Relaxed structures: Ge4SSe2Te

In Ge4SSe2Te, every Ge atom was replaced by Cd or Sn. Each began in the structure of Ge4SSe2Te, and the atoms and the lattice relaxed within its symmetry.

Ge4SSe2Te (P4/mmm), unstable to distortion according to a learned potential, relaxed in PBEsol:
{"group": "P4/mmm", "cell": {"a": 3.977, "c": 11.159}, "sites": [["Ge", "1a", 0, 0, 0], ["Ge", "1b", 0, 0, 0.5], ["Ge", "2h", 0.5, 0.5, 0.2359], ["S", "1c", 0.5, 0.5, 0], ["Se", "2g", 0, 0, 0.2467], ["Te", "1d", 0.5, 0.5, 0.5]]}

Cd4SSe2Te (P4/mmm), unstable to distortion according to a learned potential, relaxed in PBEsol:
{"group": "P4/mmm", "cell": {"a": 4.021, "c": 11.344}, "sites": [["Cd", "1a", 0, 0, 0], ["Cd", "1b", 0, 0, 0.5], ["Cd", "2h", 0.5, 0.5, 0.2314], ["S", "1c", 0.5, 0.5, 0], ["Se", "2g", 0, 0, 0.2416], ["Te", "1d", 0.5, 0.5, 0.5]]}

Sn4SSe2Te (P4/mmm), unstable to distortion according to a learned potential, relaxed in r2SCAN:
{"group": "P4/mmm", "cell": {"a": 4.3, "c": 12.081}, "sites": [["S", "1c", 0.5, 0.5, 0], ["Se", "2g", 0, 0, 0.2467], ["Sn", "1a", 0, 0, 0], ["Sn", "1b", 0, 0, 0.5], ["Sn", "2h", 0.5, 0.5, 0.2365], ["Te", "1d", 0.5, 0.5, 0.5]]}

Sn4SSe2Te (P4/mmm), held on the lattice of Ge4SSe2Te, relaxed in r2SCAN:
{"group": "P4/mmm", "cell": {"a": 4.013, "c": 11.319}, "sites": [["S", "1c", 0.5, 0.5, 0], ["Se", "2g", 0, 0, 0.2494], ["Sn", "1a", 0, 0, 0], ["Sn", "1b", 0, 0, 0.5], ["Sn", "2h", 0.5, 0.5, 0.2374], ["Te", "1d", 0.5, 0.5, 0.5]]}

Sn4SSe2Te (P4/mmm), held on the lattice of Ge4SSe2Te, relaxed in PBEsol:
{"group": "P4/mmm", "cell": {"a": 3.97, "c": 11.193}, "sites": [["S", "1c", 0.5, 0.5, 0], ["Se", "2g", 0, 0, 0.2502], ["Sn", "1a", 0, 0, 0], ["Sn", "1b", 0, 0, 0.5], ["Sn", "2h", 0.5, 0.5, 0.2369], ["Te", "1d", 0.5, 0.5, 0.5]]}
